Crystal record: Ni2CuAg5Al2 (Pm)

Ni2CuAg5Al2 was modelled from NiCu3Al (R3m; itself made from Cu by substitution) by replacing 83.3% of the Cu by Ag in an ordered pattern.

Method
r2SCAN: meta-GGA DFT (VASP), gave the structure
PBEsol: plane-wave DFT (VASP), relaxed for itself
MACE-MPA-0: machine-learned potential, relaxed for itself

Computing times, on virtual CPUs of a shared AMD EPYC server
Method | k-points | One run
r2SCAN (VASP) | 12×7×3 | not given
PBEsol (VASP) | 12×7×3 | not given
MS-B86bl (VASP) | 12×7×3 | not given
MACE-MPA-0 | n/a | under 1 s on 1 CPU
PBEsol+DMFT (w2dynamics) | 12×8×4 | 16 min on 16 CPUs
One run is the wall time to compute the 10-atom cell from scratch, at fixed geometry with those k-points, plus any analysis of its bands, orbitals and charges, which differs between methods. DMFT's k-points and times are for primitive cells, which can have fewer atoms, and one run covers its bands and all the iterations of its loop.

r2SCAN tends to overstate a metal's moments. The spins were started parallel, and another order may lie lower. The k-mesh alone changes the proportions of a cell here by 0.9%, so axial ratios and single lattice constants are uncertain by about that much.

Structure
The crystal is monoclinic, Pm (No. 6), with a = 4.888 Å, b = 2.818 Å, c = 11.065 Å, β = 98.1°. Its sites are Al 1a (0.002, 0, 0.9941), 1b (0.497, 1/2, 0.0001); Ni 1a (0.242, 0, 0.5899), 1b (0.653, 1/2, 0.5991); Ag 1b (0.092, 1/2, 0.7787), 1a (0.598, 0, 0.7991), 1a (0.810, 0, 0.4195), 1b (0.902, 1/2, 0.2007), 1a (0.401, 0, 0.2080); Cu 1b (0.303, 1/2, 0.4109).

Properties
Property | Method and value
Formation energy (eV/atom) | r2SCAN gives 0.138, PBEsol gives 0.098, MACE-MPA-0 gives 0.119
Spin moment per atom (μB) | r2SCAN gives 0.09, PBEsol gives 0.06
Volume per atom (Å³) | r2SCAN gives 15.09, PBEsol gives 14.72, MACE-MPA-0 gives 15.58
Bulk modulus (GPa) | MACE-MPA-0 gives 91

It has no band gap in r2SCAN, and the states at the Fermi level are mainly Ni d. The force field EAM disagrees on the bulk modulus, giving 117 GPa. Dynamical mean-field theory (PBEsol+DMFT in w2dynamics; U = 8.5 eV and J = 0.93 eV on Ni d) describes the paramagnet at 600 K. Such results depend on U and J. The paramagnet is a Fermi liquid. It has a mass enhancement of 2.0 and no large unscreened d moment.

Stability
At 0 K, MACE-MPA-0 finds it unstable, with imaginary vibration in a supercell of 80 atoms (down to 35i cm⁻¹). In r2SCAN it is unstable against its elements.